Relaxed structures: Mn2Pd3Ni

A uniaxial stress strained Mn2Pd3Ni along [010]. Positive strain is tensile. Indices refer to the conventional cell of the ordered crystal (C2/m). On the tetragonal axes of the simpler crystal in which Mn and Ni aren't told apart, [010] is of the type <110>. The atoms and the rest of the lattice relaxed, so that the only stress is the imposed one.

Mn2Pd3Ni (C2/m), spin-polarized, relaxed in r2SCAN (VASP):
{"group": "C2/m", "cell": {"a": 8.221, "b": 3.997, "c": 5.337, "beta": 102.92}, "sites": [["Mn", "4i", 0.1537, 0.5, 0.315], ["Ni", "2a", 0, 0, 0], ["Pd", "2c", 0, 0, 0.5], ["Pd", "4i", 0.1745, 0.5, 0.83]]}

Mn2Pd3Ni (C2/m), spin-polarized, relaxed in optPBE-vdW (VASP):
{"group": "C2/m", "cell": {"a": 8.349, "b": 3.982, "c": 5.378, "beta": 103.79}, "sites": [["Mn", "4i", 0.153, 0.5, 0.3105], ["Ni", "2a", 0, 0, 0], ["Pd", "2c", 0, 0, 0.5], ["Pd", "4i", 0.1743, 0.5, 0.8255]]}

Mn2Pd3Ni (C2/m), -0.8% uniaxial strain along [010], spin-polarized, relaxed in r2SCAN (VASP):
{"group": "C2/m", "cell": {"a": 8.265, "b": 3.964, "c": 5.349, "beta": 103.3}, "sites": [["Mn", "4i", 0.154, 0.5, 0.3151], ["Ni", "2a", 0, 0, 0], ["Pd", "2c", 0, 0, 0.5], ["Pd", "4i", 0.1739, 0.5, 0.8303]]}

Mn2Pd3Ni (C2/m), -0.8% uniaxial strain along [010], spin-polarized, relaxed in PBEsol (VASP):
{"group": "C2/m", "cell": {"a": 8.266, "b": 3.851, "c": 5.296, "beta": 104.65}, "sites": [["Mn", "4i", 0.1533, 0.5, 0.3119], ["Ni", "2a", 0, 0, 0], ["Pd", "2c", 0, 0, 0.5], ["Pd", "4i", 0.1736, 0.5, 0.8273]]}

Mn2Pd3Ni (C2/m), -0.8% uniaxial strain along [010], spin-polarized, relaxed in optPBE-vdW (VASP):
{"group": "C2/m", "cell": {"a": 8.385, "b": 3.949, "c": 5.392, "beta": 104.0}, "sites": [["Mn", "4i", 0.1528, 0.5, 0.3105], ["Ni", "2a", 0, 0, 0], ["Pd", "2c", 0, 0, 0.5], ["Pd", "4i", 0.1741, 0.5, 0.8258]]}

Mn2Pd3Ni (C2/m), -1.6% uniaxial strain along [010], spin-polarized, relaxed in r2SCAN (VASP):
{"group": "C2/m", "cell": {"a": 8.303, "b": 3.932, "c": 5.364, "beta": 103.56}, "sites": [["Mn", "4i", 0.1541, 0.5, 0.3149], ["Ni", "2a", 0, 0, 0], ["Pd", "2c", 0, 0, 0.5], ["Pd", "4i", 0.1734, 0.5, 0.8306]]}

Mn2Pd3Ni (C2/m), -1.6% uniaxial strain along [010], spin-polarized, relaxed in PBEsol (VASP):
{"group": "C2/m", "cell": {"a": 8.299, "b": 3.82, "c": 5.31, "beta": 104.76}, "sites": [["Mn", "4i", 0.1533, 0.5, 0.3119], ["Ni", "2a", 0, 0, 0], ["Pd", "2c", 0, 0, 0.5], ["Pd", "4i", 0.1734, 0.5, 0.8275]]}

Mn2Pd3Ni (C2/m), -1.6% uniaxial strain along [010], spin-polarized, relaxed in optPBE-vdW (VASP):
{"group": "C2/m", "cell": {"a": 8.421, "b": 3.917, "c": 5.407, "beta": 104.17}, "sites": [["Mn", "4i", 0.1527, 0.5, 0.3104], ["Ni", "2a", 0, 0, 0], ["Pd", "2c", 0, 0, 0.5], ["Pd", "4i", 0.174, 0.5, 0.8261]]}

Mn2Pd3Ni (C2/m), -2.4% uniaxial strain along [010], spin-polarized, relaxed in r2SCAN (VASP):
{"group": "C2/m", "cell": {"a": 8.341, "b": 3.9, "c": 5.381, "beta": 103.82}, "sites": [["Mn", "4i", 0.1543, 0.5, 0.3149], ["Ni", "2a", 0, 0, 0], ["Pd", "2c", 0, 0, 0.5], ["Pd", "4i", 0.173, 0.5, 0.8307]]}

Mn2Pd3Ni (C2/m), -2.4% uniaxial strain along [010], spin-polarized, relaxed in PBEsol (VASP):
{"group": "C2/m", "cell": {"a": 8.332, "b": 3.789, "c": 5.326, "beta": 104.84}, "sites": [["Mn", "4i", 0.1532, 0.5, 0.3118], ["Ni", "2a", 0, 0, 0], ["Pd", "2c", 0, 0, 0.5], ["Pd", "4i", 0.1732, 0.5, 0.8276]]}

Mn2Pd3Ni (C2/m), -2.4% uniaxial strain along [010], spin-polarized, relaxed in optPBE-vdW (VASP):
{"group": "C2/m", "cell": {"a": 8.458, "b": 3.885, "c": 5.422, "beta": 104.32}, "sites": [["Mn", "4i", 0.1526, 0.5, 0.3104], ["Ni", "2a", 0, 0, 0], ["Pd", "2c", 0, 0, 0.5], ["Pd", "4i", 0.1737, 0.5, 0.8263]]}

Mn2Pd3Ni (C2/m), -2.4% uniaxial strain along [010], other dimensions held, spin-polarized, relaxed in r2SCAN (VASP):
{"group": "C2/m", "cell": {"a": 8.223, "b": 3.9, "c": 5.338, "beta": 102.95}, "sites": [["Mn", "4i", 0.1547, 0.5, 0.3155], ["Ni", "2a", 0, 0, 0], ["Pd", "2c", 0, 0, 0.5], ["Pd", "4i", 0.173, 0.5, 0.8305]]}

Mn2Pd3Ni (C2/m), -2.4% uniaxial strain along [010], other dimensions held, spin-polarized, relaxed in PBEsol (VASP):
{"group": "C2/m", "cell": {"a": 8.234, "b": 3.789, "c": 5.282, "beta": 104.53}, "sites": [["Mn", "4i", 0.1537, 0.5, 0.3124], ["Ni", "2a", 0, 0, 0], ["Pd", "2c", 0, 0, 0.5], ["Pd", "4i", 0.1733, 0.5, 0.8273]]}

Mn2Pd3Ni (C2/m), -2.4% uniaxial strain along [010], other dimensions held, spin-polarized, relaxed in optPBE-vdW (VASP):
{"group": "C2/m", "cell": {"a": 8.351, "b": 3.885, "c": 5.378, "beta": 103.81}, "sites": [["Mn", "4i", 0.1533, 0.5, 0.3112], ["Ni", "2a", 0, 0, 0], ["Pd", "2c", 0, 0, 0.5], ["Pd", "4i", 0.1736, 0.5, 0.8262]]}
